Relaxed structures: IrPt3Si4

A uniaxial stress strained IrPt3Si4 along [001]. Positive strain is tensile. Indices refer to the conventional cell of the ordered crystal (Pm). The atoms and the rest of the lattice relaxed, so that the only stress is the imposed one.

IrPt3Si4 (Pm), -1% uniaxial strain along [001], relaxed in PBEsol (Quantum ESPRESSO):
{"group": "Pm", "cell": {"a": 5.48, "b": 3.608, "c": 5.89, "beta": 90.33}, "sites": [["Ir", "1a", 0, 0, 0.8055], ["Pt", "1a", 0.5007, 0, 0.6939], ["Pt", "1b", 0.0008, 0.5, 0.1923], ["Pt", "1b", 0.5024, 0.5, 0.3068], ["Si", "1a", 0.1712, 0, 0.4201], ["Si", "1a", 0.6814, 0, 0.0829], ["Si", "1b", 0.313, 0.5, 0.9097], ["Si", "1b", 0.8305, 0.5, 0.5889]]}

IrPt3Si4 (Pm), -2% uniaxial strain along [001], relaxed in PBEsol (Quantum ESPRESSO):
{"group": "Pm", "cell": {"a": 5.485, "b": 3.629, "c": 5.83, "beta": 90.32}, "sites": [["Ir", "1a", 0.0003, 0, 0.8059], ["Pt", "1a", 0.501, 0, 0.6935], ["Pt", "1b", 0.0005, 0.5, 0.1919], ["Pt", "1b", 0.5021, 0.5, 0.307], ["Si", "1a", 0.1704, 0, 0.4184], ["Si", "1a", 0.6809, 0, 0.0847], ["Si", "1b", 0.3136, 0.5, 0.908], ["Si", "1b", 0.8312, 0.5, 0.5905]]}

IrPt3Si4 (Pm), -3% uniaxial strain along [001], relaxed in PBEsol (Quantum ESPRESSO):
{"group": "Pm", "cell": {"a": 5.491, "b": 3.651, "c": 5.771, "beta": 90.32}, "sites": [["Ir", "1a", 0.0005, 0, 0.8063], ["Pt", "1a", 0.5012, 0, 0.6932], ["Pt", "1b", 0.0003, 0.5, 0.1916], ["Pt", "1b", 0.5018, 0.5, 0.3073], ["Si", "1a", 0.1697, 0, 0.4166], ["Si", "1a", 0.6805, 0, 0.0865], ["Si", "1b", 0.3142, 0.5, 0.9062], ["Si", "1b", 0.8318, 0.5, 0.5923]]}

IrPt3Si4 (Pm), -3% uniaxial strain along [001], other dimensions held, relaxed in PBEsol (Quantum ESPRESSO):
{"group": "Pm", "cell": {"a": 5.476, "b": 3.586, "c": 5.771, "beta": 90.32}, "sites": [["Ir", "1a", 0.0023, 0, 0.8071], ["Pt", "1a", 0.5031, 0, 0.6923], ["Pt", "1b", 0.4997, 0.5, 0.3076], ["Pt", "1b", 0.9983, 0.5, 0.1914], ["Si", "1a", 0.1699, 0, 0.4187], ["Si", "1a", 0.6799, 0, 0.0843], ["Si", "1b", 0.315, 0.5, 0.9087], ["Si", "1b", 0.8318, 0.5, 0.5899]]}
